Relaxed structures: Co3AgCu3

In Co3AgCu3, one Cu atom in 15 (next to 4 Co and 8 Cu) was replaced by Li or Mn. All runs used one cell of 35 atoms, in which the atoms and the lattice relaxed.

Co3AgCu3 (I4mm), spin-polarized, relaxed in r2SCAN:
{"group": "I4mm", "cell": {"a": 2.601, "c": 25.02}, "sites": [["Ag", "2a", 0, 0, 0.1425], ["Co", "2a", 0, 0, 0.4266], ["Co", "2a", 0, 0, 0.8618], ["Co", "2a", 0, 0, 0.9915], ["Cu", "2a", 0, 0, 0.2925], ["Cu", "2a", 0, 0, 0.5607], ["Cu", "2a", 0, 0, 0.7244]]}

Li substituting for Cu (next to 4 Co and 8 Cu) in Co3AgCu3 (I4mm), 1 in 15, spin-polarized, relaxed in r2SCAN:
{"group": "I4", "cell": {"a": 5.821, "c": 25.008}, "sites": [["Ag", "2a", 0, 0, 0.256], ["Ag", "8c", 0.1006, 0.2998, 0.758], ["Co", "2a", 0, 0, 0.4084], ["Co", "2a", 0, 0, 0.5381], ["Co", "2a", 0, 0, 0.974], ["Co", "8c", 0.0998, 0.2994, 0.9084], ["Co", "8c", 0.1003, 0.2997, 0.4732], ["Co", "8c", 0.1012, 0.3015, 0.0379], ["Cu", "2a", 0, 0, 0.6759], ["Cu", "2a", 0, 0, 0.8393], ["Cu", "8c", 0.0957, 0.3003, 0.6074], ["Cu", "8c", 0.0992, 0.2995, 0.3393], ["Cu", "8c", 0.1015, 0.3019, 0.1758], ["Li", "2a", 0, 0, 0.108]]}

Li substituting for Cu (next to 4 Co and 8 Cu) in Co3AgCu3 (I4mm), 1 in 15, spin-polarized, relaxed in PBEsol:
{"group": "I4", "cell": {"a": 5.755, "c": 24.833}, "sites": [["Ag", "2a", 0, 0, 0.2566], ["Ag", "8c", 0.1006, 0.2999, 0.7581], ["Co", "2a", 0, 0, 0.4086], ["Co", "2a", 0, 0, 0.5376], ["Co", "2a", 0, 0, 0.9754], ["Co", "8c", 0.0993, 0.2971, 0.9089], ["Co", "8c", 0.1002, 0.3, 0.4728], ["Co", "8c", 0.1023, 0.3051, 0.0373], ["Cu", "2a", 0, 0, 0.6763], ["Cu", "2a", 0, 0, 0.8393], ["Cu", "8c", 0.0967, 0.3002, 0.6069], ["Cu", "8c", 0.0987, 0.2999, 0.3397], ["Cu", "8c", 0.1008, 0.3013, 0.1762], ["Li", "2a", 0, 0, 0.1064]]}

Mn substituting for Cu (next to 4 Co and 8 Cu) in Co3AgCu3 (I4mm), 1 in 15, spin-polarized, relaxed in r2SCAN:
{"group": "I4", "cell": {"a": 5.83, "c": 25.028}, "sites": [["Ag", "2a", 0, 0, 0.2569], ["Ag", "8c", 0.1006, 0.2998, 0.7583], ["Co", "2a", 0, 0, 0.4082], ["Co", "2a", 0, 0, 0.5376], ["Co", "2a", 0, 0, 0.9746], ["Co", "8c", 0.0992, 0.2982, 0.9085], ["Co", "8c", 0.102, 0.2995, 0.4728], ["Co", "8c", 0.1033, 0.3063, 0.0373], ["Cu", "2a", 0, 0, 0.6762], ["Cu", "2a", 0, 0, 0.8393], ["Cu", "8c", 0.0971, 0.299, 0.6075], ["Cu", "8c", 0.0989, 0.2997, 0.3396], ["Cu", "8c", 0.1019, 0.3028, 0.1765], ["Mn", "2a", 0, 0, 0.1052]]}

Mn substituting for Cu (next to 4 Co and 8 Cu) in Co3AgCu3 (I4mm), 1 in 15, spin-polarized, relaxed in PBEsol:
{"group": "I4", "cell": {"a": 5.768, "c": 24.768}, "sites": [["Ag", "2a", 0, 0, 0.2578], ["Ag", "8c", 0.1004, 0.2999, 0.758], ["Co", "2a", 0, 0, 0.4086], ["Co", "2a", 0, 0, 0.5374], ["Co", "2a", 0, 0, 0.9752], ["Co", "8c", 0.0993, 0.2987, 0.9092], ["Co", "8c", 0.1015, 0.3048, 0.0376], ["Co", "8c", 0.1022, 0.2994, 0.4726], ["Cu", "2a", 0, 0, 0.6765], ["Cu", "2a", 0, 0, 0.8397], ["Cu", "8c", 0.0983, 0.2992, 0.607], ["Cu", "8c", 0.0992, 0.3002, 0.3399], ["Cu", "8c", 0.1003, 0.2999, 0.1762], ["Mn", "2a", 0, 0, 0.1031]]}
